Relaxed structures: Ti5Ga4

In Ti5Ga4, one Ga atom in 16 (9-fold site) was replaced by Ge, In or Pb. All runs used one cell of 36 atoms, in which the atoms and the lattice relaxed.

Ti5Ga4 (P63/mcm), relaxed in r2SCAN+rVV10:
{"group": "P6_3/mcm", "cell": {"a": 7.802, "c": 5.378}, "sites": [["Ga", "2b", 0, 0, 0], ["Ga", "6g", 0, 0.3777, 0.25], ["Ti", "4d", "1/3", "2/3", 0], ["Ti", "6g", 0, 0.2855, 0.75]]}

Ge substituting for Ga (9-fold site) in Ti5Ga4 (P63/mcm), 1 in 16, relaxed in r2SCAN:
{"group": "Amm2", "cell": {"a": 10.799, "b": 13.483, "c": 7.861}, "sites": [["Ga", "2b", 0.5, 0, 0.6163], ["Ga", "4c", 0.1257, 0, 0.0113], ["Ga", "4c", 0.2565, 0, 0.3822], ["Ga", "4c", 0.3749, 0, 0.9917], ["Ga", "4d", 0, 0.1903, 0.1879], ["Ga", "4e", 0.5, 0.1888, 0.1856], ["Ga", "8f", 0.2467, 0.1893, 0.8129], ["Ge", "2a", 0, 0, 0.6146], ["Ti", "2a", 0, 0, 0.29], ["Ti", "2b", 0.5, 0, 0.2741], ["Ti", "4c", 0.2389, 0, 0.7197], ["Ti", "4d", 0, 0.1348, 0.8521], ["Ti", "4e", 0.5, 0.1446, 0.8542], ["Ti", "8f", 0.1254, 0.1652, 0.5032], ["Ti", "8f", 0.2544, 0.1416, 0.1458], ["Ti", "8f", 0.3751, 0.1668, 0.4971]]}

Ge substituting for Ga (9-fold site) in Ti5Ga4 (P63/mcm), 1 in 16, relaxed in PBEsol:
{"group": "Amm2", "cell": {"a": 10.673, "b": 13.412, "c": 7.817}, "sites": [["Ga", "2a", 0, 0, 0.6189], ["Ga", "4c", 0.1249, 0, 0.994], ["Ga", "4c", 0.2451, 0, 0.3801], ["Ga", "4c", 0.3742, 0, 0.0095], ["Ga", "4d", 0, 0.1883, 0.1856], ["Ga", "4e", 0.5, 0.1897, 0.1868], ["Ga", "8f", 0.2527, 0.1887, 0.8132], ["Ge", "2b", 0.5, 0, 0.6159], ["Ti", "2a", 0, 0, 0.278], ["Ti", "2b", 0.5, 0, 0.2896], ["Ti", "4c", 0.2587, 0, 0.718], ["Ti", "4d", 0, 0.1446, 0.8539], ["Ti", "4e", 0.5, 0.1362, 0.8519], ["Ti", "8f", 0.1249, 0.1667, 0.4983], ["Ti", "8f", 0.2468, 0.1425, 0.1459], ["Ti", "8f", 0.3748, 0.165, 0.5021]]}

In substituting for Ga (9-fold site) in Ti5Ga4 (P63/mcm), 1 in 16, relaxed in r2SCAN:
{"group": "Amm2", "cell": {"a": 10.872, "b": 13.645, "c": 7.837}, "sites": [["Ga", "2a", 0, 0, 0.6231], ["Ga", "4c", 0.1249, 0, 0.0143], ["Ga", "4c", 0.2604, 0, 0.3796], ["Ga", "4c", 0.3738, 0, 0.979], ["Ga", "4d", 0, 0.1904, 0.1935], ["Ga", "4e", 0.5, 0.1898, 0.1947], ["Ga", "8f", 0.245, 0.1898, 0.8084], ["In", "2b", 0.5, 0, 0.6197], ["Ti", "2a", 0, 0, 0.2959], ["Ti", "2b", 0.5, 0, 0.2567], ["Ti", "4c", 0.2305, 0, 0.7172], ["Ti", "4d", 0, 0.1369, 0.8606], ["Ti", "4e", 0.5, 0.1505, 0.8745], ["Ti", "8f", 0.1242, 0.1667, 0.5046], ["Ti", "8f", 0.2577, 0.1416, 0.1382], ["Ti", "8f", 0.3715, 0.1731, 0.4933]]}

In substituting for Ga (9-fold site) in Ti5Ga4 (P63/mcm), 1 in 16, relaxed in PBEsol:
{"group": "Amm2", "cell": {"a": 10.74, "b": 13.558, "c": 7.8}, "sites": [["Ga", "2a", 0, 0, 0.6248], ["Ga", "4c", 0.1245, 0, 0.0124], ["Ga", "4c", 0.2589, 0, 0.378], ["Ga", "4c", 0.3735, 0, 0.9816], ["Ga", "4d", 0, 0.1893, 0.1922], ["Ga", "4e", 0.5, 0.1893, 0.1939], ["Ga", "8f", 0.2459, 0.1889, 0.8093], ["In", "2b", 0.5, 0, 0.621], ["Ti", "2a", 0, 0, 0.2966], ["Ti", "2b", 0.5, 0, 0.2601], ["Ti", "4c", 0.2327, 0, 0.7152], ["Ti", "4d", 0, 0.1388, 0.8594], ["Ti", "4e", 0.5, 0.1505, 0.8728], ["Ti", "8f", 0.1241, 0.1666, 0.5038], ["Ti", "8f", 0.2562, 0.1424, 0.1397], ["Ti", "8f", 0.3714, 0.1725, 0.4939]]}

Pb substituting for Ga (9-fold site) in Ti5Ga4 (P63/mcm), 1 in 16, relaxed in r2SCAN:
{"group": "Amm2", "cell": {"a": 10.878, "b": 13.645, "c": 7.859}, "sites": [["Ga", "2a", 0, 0, 0.6227], ["Ga", "4c", 0.1239, 0, 0.0137], ["Ga", "4c", 0.2578, 0, 0.3774], ["Ga", "4c", 0.3708, 0, 0.9851], ["Ga", "4d", 0, 0.1903, 0.1924], ["Ga", "4e", 0.5, 0.1912, 0.1965], ["Ga", "8f", 0.2457, 0.1897, 0.8076], ["Pb", "2b", 0.5, 0, 0.6159], ["Ti", "2a", 0, 0, 0.2959], ["Ti", "2b", 0.5, 0, 0.2548], ["Ti", "4c", 0.2312, 0, 0.7186], ["Ti", "4d", 0, 0.1375, 0.8592], ["Ti", "4e", 0.5, 0.1481, 0.8781], ["Ti", "8f", 0.1239, 0.1666, 0.5038], ["Ti", "8f", 0.2567, 0.1424, 0.1377], ["Ti", "8f", 0.3703, 0.1741, 0.4931]]}

Pb substituting for Ga (9-fold site) in Ti5Ga4 (P63/mcm), 1 in 16, relaxed in PBEsol:
{"group": "Amm2", "cell": {"a": 10.751, "b": 13.556, "c": 7.822}, "sites": [["Ga", "2a", 0, 0, 0.6241], ["Ga", "4c", 0.1236, 0, 0.0122], ["Ga", "4c", 0.2567, 0, 0.3764], ["Ga", "4c", 0.3708, 0, 0.9869], ["Ga", "4d", 0, 0.1892, 0.1911], ["Ga", "4e", 0.5, 0.1907, 0.1956], ["Ga", "8f", 0.2465, 0.1889, 0.8085], ["Pb", "2b", 0.5, 0, 0.617], ["Ti", "2a", 0, 0, 0.2963], ["Ti", "2b", 0.5, 0, 0.2575], ["Ti", "4c", 0.2331, 0, 0.7172], ["Ti", "4d", 0, 0.1391, 0.8581], ["Ti", "4e", 0.5, 0.1482, 0.8763], ["Ti", "8f", 0.1237, 0.1665, 0.5031], ["Ti", "8f", 0.2555, 0.143, 0.1392], ["Ti", "8f", 0.37, 0.1734, 0.4936]]}

Pb substituting for Ga (9-fold site) in Ti5Ga4 (P63/mcm), 1 in 16, relaxed in r2SCAN+rVV10:
{"group": "Amm2", "cell": {"a": 10.836, "b": 13.606, "c": 7.838}, "sites": [["Ga", "2a", 0, 0, 0.6231], ["Ga", "4c", 0.1237, 0, 0.0129], ["Ga", "4c", 0.2574, 0, 0.3774], ["Ga", "4c", 0.3707, 0, 0.9859], ["Ga", "4d", 0, 0.19, 0.192], ["Ga", "4e", 0.5, 0.1912, 0.1962], ["Ga", "8f", 0.2461, 0.1895, 0.8078], ["Pb", "2b", 0.5, 0, 0.6161], ["Ti", "2a", 0, 0, 0.2958], ["Ti", "2b", 0.5, 0, 0.2556], ["Ti", "4c", 0.2321, 0, 0.7183], ["Ti", "4d", 0, 0.1382, 0.8589], ["Ti", "4e", 0.5, 0.1478, 0.8772], ["Ti", "8f", 0.1239, 0.1666, 0.5034], ["Ti", "8f", 0.256, 0.1424, 0.1383], ["Ti", "8f", 0.3704, 0.1737, 0.4935]]}
